Computed properties of V2Cu3Ir3 (P-6m2)

V2Cu3Ir3 was derived from V2Ru3Ir3 (P-6m2) by replacing Ru by Cu.

Structure relaxed by r2SCAN in a DFT program. Relaxed separately: PBEsol.

Computing times, on virtual CPUs of a shared AMD EPYC server
Method | k-points | One run
r2SCAN | 8×8×9 | 69 s on 1 CPU
PBEsol | 8×8×9 | 46 s on 1 CPU
r2SCAN+SOC | 8×8×9 | 2.1 min on 1 CPU
HSE06 | 7×7×7 | 65 s on 6 CPUs
HSE12s | 7×7×7 | 65 s on 6 CPUs
One run is the wall time to compute the 8-atom cell from scratch, at fixed geometry with those k-points, plus any analysis of its bands, orbitals and charges, which differs between methods.

The resistivity is only the part that phonons cause in a perfect, ordered crystal, by the Boltzmann equation with harmonic phonons and no thermal expansion. In tests, half of 74 compounds measured 1.1 to 2 times r2SCAN's value, or 1.2 to 2.1 times PBEsol's, in part from their defects. A quarter measured more, carbides often several times as much, and a few about a third less than was computed. Spin-orbit coupling is left out, and can matter with Ir: in tests with Ta, W, Re, Ir and Pt, leaving it out put the resistivity 4 to 36% low. The mean over directions is the inverse of the mean conductivity, and is near a polycrystal's value.

Formation energy (eV/atom): r2SCAN gives −0.248, PBEsol gives −0.215
Volume per atom (Å³): r2SCAN gives 12.99, PBEsol gives 12.83
Resistivity from phonons at 300 K (mean over directions), in μΩ cm: r2SCAN gives 37.0, PBEsol gives 35.5
Bulk modulus (GPa): PBEsol gives 267

It has no band gap in r2SCAN, and the states at the Fermi level are mainly V d and Ir d. It has none in HSE06 or HSE12s either.

At 0 K, r2SCAN finds no imaginary vibration in a supercell of 96 atoms.

The crystal is hexagonal (P-6m2). Its primitive cell in extended XYZ format, in Å:
8
Lattice="5.3449 0 0 -2.6724 4.6288 0 0 0 4.2012" pbc="T T T"
V 0 0 0
V 0 3.086 2.101
Cu 1.308 2.331 0
Cu -1.308 2.331 0
Cu 0 4.596 0
Ir 3.994 0.78 2.101
Ir 1.351 0.78 2.101
Ir 2.672 3.069 2.101